Relaxed structures: FeCo4Ni2Pd

In FeCo4Ni2Pd, every Co atom was replaced by Mn, Ir or Pt. Each began in the structure of FeCo4Ni2Pd, and the atoms and the lattice relaxed within its symmetry.

FeCo4Ni2Pd (Pm), spin-polarized, relaxed in PBEsol (GPAW):
{"group": "Pm", "cell": {"a": 4.316, "b": 2.53, "c": 8.341, "beta": 100.51}, "sites": [["Co", "1a", 0.7605, 0, 0.2612], ["Co", "1b", 0.2454, 0.5, 0.2554], ["Co", "1b", 0.7552, 0.5, 0.7441], ["Co", "1b", 0.9944, 0.5, 0.497], ["Fe", "1a", 0.2441, 0, 0.7407], ["Ni", "1a", 0.4999, 0, 0.4996], ["Ni", "1a", 0.9995, 0, 0.0006], ["Pd", "1b", 0.5011, 0.5, 0.0013]]}

FeIr4Ni2Pd (Pm), spin-polarized, relaxed in PBEsol (GPAW):
{"group": "Pm", "cell": {"a": 4.538, "b": 2.669, "c": 8.752, "beta": 101.54}, "sites": [["Fe", "1a", 0.2614, 0, 0.7449], ["Ir", "1a", 0.7455, 0, 0.2549], ["Ir", "1b", 0.0085, 0.5, 0.505], ["Ir", "1b", 0.2432, 0.5, 0.2486], ["Ir", "1b", 0.7657, 0.5, 0.7517], ["Ni", "1a", 0.5046, 0, 0.5037], ["Ni", "1a", 0.9885, 0, 0.9986], ["Pd", "1b", 0.4825, 0.5, 0.9926]]}

FePt4Ni2Pd (Pm), spin-polarized, relaxed in PBEsol (GPAW):
{"group": "Pm", "cell": {"a": 4.619, "b": 2.701, "c": 8.886, "beta": 100.97}, "sites": [["Fe", "1a", 0.254, 0, 0.7491], ["Ni", "1a", 0.5099, 0, 0.5059], ["Ni", "1a", 0.9908, 0, 0.9956], ["Pd", "1b", 0.4794, 0.5, 0.9899], ["Pt", "1a", 0.7462, 0, 0.2489], ["Pt", "1b", 0.0191, 0.5, 0.5097], ["Pt", "1b", 0.2464, 0.5, 0.2484], ["Pt", "1b", 0.7542, 0.5, 0.7524]]}

FePt4Ni2Pd (Pm), held on the lattice of FeCo4Ni2Pd, spin-polarized, relaxed in r2SCAN (VASP):
{"group": "Pm", "cell": {"a": 4.32, "b": 2.564, "c": 8.435, "beta": 101.07}, "sites": [["Fe", "1a", 0.2528, 0, 0.7512], ["Ni", "1a", 0.5122, 0, 0.5046], ["Ni", "1a", 0.9894, 0, 0.9958], ["Pd", "1b", 0.4774, 0.5, 0.9896], ["Pt", "1a", 0.7469, 0, 0.2479], ["Pt", "1b", 0.0218, 0.5, 0.5104], ["Pt", "1b", 0.2473, 0.5, 0.2479], ["Pt", "1b", 0.7522, 0.5, 0.7525]]}

FePt4Ni2Pd (Pm), held on the lattice of FeCo4Ni2Pd, spin-polarized, relaxed in PBEsol (GPAW):
{"group": "Pm", "cell": {"a": 4.316, "b": 2.531, "c": 8.342, "beta": 100.52}, "sites": [["Fe", "1a", 0.2513, 0, 0.7513], ["Ni", "1a", 0.5101, 0, 0.5049], ["Ni", "1a", 0.9916, 0, 0.9953], ["Pd", "1b", 0.4796, 0.5, 0.9901], ["Pt", "1a", 0.748, 0, 0.248], ["Pt", "1b", 0.0203, 0.5, 0.5102], ["Pt", "1b", 0.2486, 0.5, 0.2483], ["Pt", "1b", 0.7505, 0.5, 0.752]]}
